Relaxed structures: InBiS2

Hydrostatic pressure was applied to InBiS2. The atoms and the lattice relaxed at each pressure.

InBiS2 (C2/m), at 1.5 GPa, relaxed in PBEsol (GPAW):
{"group": "C2/m", "cell": {"a": 16.876, "b": 3.69, "c": 6.37, "beta": 97.15}, "sites": [["Bi", "4i", 0.2498, 0, 0.7316], ["In", "2a", 0, 0, 0], ["In", "2d", 0, 0.5, 0.5], ["S", "4i", 0.0867, 0.5, 0.1961], ["S", "4i", 0.0877, 0, 0.694]]}

InBiS2 (C2/m), at 3 GPa, relaxed in PBEsol (GPAW):
{"group": "C2/m", "cell": {"a": 16.803, "b": 3.66, "c": 6.295, "beta": 96.44}, "sites": [["Bi", "4i", 0.2499, 0, 0.7358], ["In", "2a", 0, 0, 0], ["In", "2d", 0, 0.5, 0.5], ["S", "4i", 0.0875, 0.5, 0.193], ["S", "4i", 0.0881, 0, 0.6915]]}

InBiS2 (C2/m), at 6 GPa, relaxed in PBEsol (GPAW):
{"group": "C2/m", "cell": {"a": 16.335, "b": 3.622, "c": 6.112, "beta": 92.81}, "sites": [["Bi", "4i", 0.25, 0, 0.2499], ["In", "2a", 0, 0, 0], ["In", "2d", 0, 0.5, 0.5], ["S", "4i", 0.0911, 0.5, 0.8474], ["S", "4i", 0.0911, 0, 0.3474]]}
